Orthorhombic BaMgCdPAs from first principles

BaMgCdPAs was modelled from BaCaCdPAs (Cmc21) by replacing Ca by Mg.

r2SCAN: meta-GGA DFT (VASP), gave the structure
HSE06: hybrid DFT (VASP), at the r2SCAN geometry
PBEsol: plane-wave DFT (VASP), relaxed for itself
PET-MAD-S 1.6: machine-learned potential, relaxed for itself

Computing times, on virtual CPUs of a shared Intel Xeon server
Method | k-points | One run
r2SCAN (VASP) | 6×4×6 | 5.8 min on 2 CPUs
PBEsol (VASP) | 6×4×6 | 4.9 min on 1 CPU
MS0 (VASP) | 6×4×6 | 2.9 min on 4 CPUs
HSE06 (VASP) | 3×2×3 | 5.7 min on 4 CPUs
HSEsol (VASP) | 3×2×3 | 4.8 min on 4 CPUs
PET-MAD-S 1.6 | n/a | under 1 s on 1 CPU
One run is the wall time to compute the 10-atom cell from scratch, at fixed geometry with those k-points, plus any analysis of its bands, orbitals and charges, which differs between methods.

The formation energy's elemental references include orthorhombic P.

data_BaMgCdPAs
_symmetry_space_group_name_H-M 'Cmc21'
_symmetry_Int_Tables_number 36
_cell_length_a 4.253
_cell_length_b 17.713
_cell_length_c 6.733
_cell_angle_alpha 90
_cell_angle_beta 90
_cell_angle_gamma 90
loop_
_atom_site_label
_atom_site_fract_x
_atom_site_fract_y
_atom_site_fract_z
P1 0 0.1664 0.4795
Mg1 0 0.0318 0.6506
As1 0 0.449 0.4565
Cd1 0 0.5995 0.3472
Ba1 0 0.1945 0.9752

At 0 K, PBEsol finds no imaginary vibration at the zone centre.

Property | r2SCAN | HSE06 | PBEsol | PET-MAD-S 1.6
Band gap (eV) | 0.63 | 0.80 | 0.30 | n/a
Formation energy (eV/atom) | −0.855 | n/a | −0.725 | −0.871
Volume per atom (Å³) | 25.36 | n/a | 24.52 | 25.27
Bulk modulus (GPa) | 51 | n/a | 53 | 50
Harmonic-mean electron mass (m_e) | 0.412 | n/a | 0.423 | n/a
Harmonic-mean hole mass (m_e) | 0.30 | n/a | 0.25 | n/a
Shear modulus (GPa) | 23 | n/a | 27 | 16
Debye temperature from elasticity (K) | 243 | n/a | 262 | 205

In r2SCAN the gap is indirect; the valence edge is mainly As p and P p; the conduction edge is mainly Ba d and Mg s.